Relaxed structures: TiTaSi4

One point defect at a time was put into TiTaSi4: Si vacancy (site 2 of 4); Ti-on-Si antisite (site 3 of 4). The perfect cell has 30 atoms. Its lattice was held, and the atoms relaxed.

A neutral Ti-on-Si antisite (site 3 of 4) in TiTaSi4 (Amm2), 30-atom cell, relaxed in PBEsol (VASP):
30
Lattice="-1.7639 -3.5732 6.7879 1.7639 3.5732 6.7879 -7.0555 3.5732 0" pbc="T T T"
Ta -0.011 0.01 1.435
Si -7.058 1.792 3.421
Si -5.292 3.573 3.44
Si -1.769 0.028 3.474
Si -0.006 1.746 3.477
Si -3.521 1.827 3.477
Ti -1.71 -1.782 5.415
Ti -5.298 1.826 5.414
Ti -5.285 5.32 5.414
Ti -1.764 1.787 5.453
Si -7.055 0 5.836
Si -3.533 -0.011 5.77
Si 0.005 3.584 5.77
Si 0 0.036 5.992
Si -3.527 3.538 5.992
Si -3.528 -1.787 7.435
Si -7.025 1.739 7.497
Si -3.558 5.407 7.497
Si -3.436 1.759 7.642
Si -0.092 1.814 7.642
Ta -1.758 -0.144 8.21
Ta -5.281 -0.01 8.223
Ta -5.292 3.573 8.225
Ta -1.77 3.718 8.21
Ti -1.764 1.787 10.105
Si -5.289 1.782 10.209
Si -7.062 3.541 10.249
Si -3.521 3.605 10.249
Si -3.523 -0.028 10.262
Ti -3.581 1.782 12.203
